Relaxed structures: SrMg2CO

The outermost plane of Sr on both faces of a (11-20) film of SrMg2CO was replaced by Ca, Ba or Pb. The film has 20 atoms in its cell. They relaxed, at the in-plane lattice that an earlier step gave it.

A (11-20) film of SrMg2CO, about 8 Å thick (on the ordered crystal's own axes), relaxed in PBEsol (Quantum ESPRESSO):
20
Lattice="6.4048 0 0 0 6.4696 0 0 0 18.6029" pbc="T T F"
Sr 5.906 0.959 6.149
C 4.602 5.388 6.637
Mg 3.922 3.377 6.692
Mg 2.451 5.457 6.749
O 1.958 3.48 7.038
C 4.723 2.068 8.214
Sr 6.393 4.24 8.222
Mg 2.37 2.04 8.391
O 1.903 6.446 8.465
Mg 4.201 6.441 8.535
O 1.903 3.211 10.138
Mg 4.201 3.206 10.068
Mg 2.37 5.275 10.212
Sr 6.393 1.005 10.381
C 4.723 5.303 10.389
O 1.958 0.245 11.565
Mg 3.922 0.143 11.911
Mg 2.451 2.222 11.853
C 4.602 2.153 11.966
Sr 5.906 4.194 12.454

A (11-20) film of SrMg2CO, about 8 Å thick (on the ordered crystal's own axes), with Ca for the outermost Sr, relaxed in PBEsol (Quantum ESPRESSO):
20
Lattice="6.4048 0 0 0 6.4696 0 0 0 19.3169" pbc="T T F"
Ca 5.734 0.9 6.629
Mg 3.951 3.4 7.025
C 4.619 5.406 7.035
Mg 2.466 5.487 7.12
O 1.993 3.516 7.379
C 4.732 2.053 8.531
Sr 0.024 4.238 8.57
Mg 2.371 2.032 8.69
O 1.94 6.437 8.862
Mg 4.195 6.428 8.95
Mg 4.195 3.194 10.367
O 1.94 3.203 10.455
Mg 2.371 5.266 10.627
Sr 0.024 1.003 10.747
C 4.732 5.287 10.785
O 1.993 0.281 11.938
Mg 2.466 2.252 12.197
Mg 3.951 0.165 12.292
C 4.619 2.171 12.282
Ca 5.734 4.135 12.688

A (11-20) film of SrMg2CO, about 8 Å thick (on the ordered crystal's own axes), with Ba for the outermost Sr, relaxed in PBEsol (Quantum ESPRESSO) (doubtful):
20
Lattice="6.4048 0 0 0 6.4696 0 0 0 19.3169" pbc="T T F"
Ba 6 1 6.341
C 4.592 5.382 6.965
Mg 3.908 3.371 7.081
Mg 2.445 5.435 7.112
O 1.94 3.462 7.414
C 4.716 2.075 8.594
Sr 6.373 4.236 8.589
Mg 2.369 2.041 8.787
O 1.874 6.448 8.797
Mg 4.214 6.447 8.852
O 1.874 3.214 10.519
Mg 4.214 3.212 10.465
Mg 2.369 5.276 10.53
Sr 6.373 1.001 10.728
C 4.716 5.31 10.723
O 1.94 0.227 11.903
Mg 3.908 0.136 12.236
Mg 2.445 2.2 12.205
C 4.592 2.147 12.352
Ba 6 4.235 12.976

A (11-20) film of SrMg2CO, about 8 Å thick (on the ordered crystal's own axes), with Pb for the outermost Sr, relaxed in PBEsol (Quantum ESPRESSO):
20
Lattice="6.4048 0 0 0 6.4696 0 0 0 19.3169" pbc="T T F"
Pb 5.807 0.774 6.757
Mg 4.001 3.42 6.94
C 4.577 5.449 7.098
Mg 2.418 5.55 7.165
O 2.054 3.599 7.344
C 4.691 2.048 8.515
Mg 2.331 2.025 8.574
Sr 0.062 4.18 8.571
O 1.955 6.414 8.972
Mg 4.128 6.436 9.031
O 1.955 3.179 10.345
Mg 4.128 3.202 10.285
Sr 0.062 0.945 10.746
Mg 2.331 5.259 10.743
C 4.691 5.283 10.802
O 2.054 0.364 11.973
C 4.577 2.215 12.219
Mg 2.418 2.316 12.152
Mg 4.001 0.185 12.377
Pb 5.807 4.009 12.56
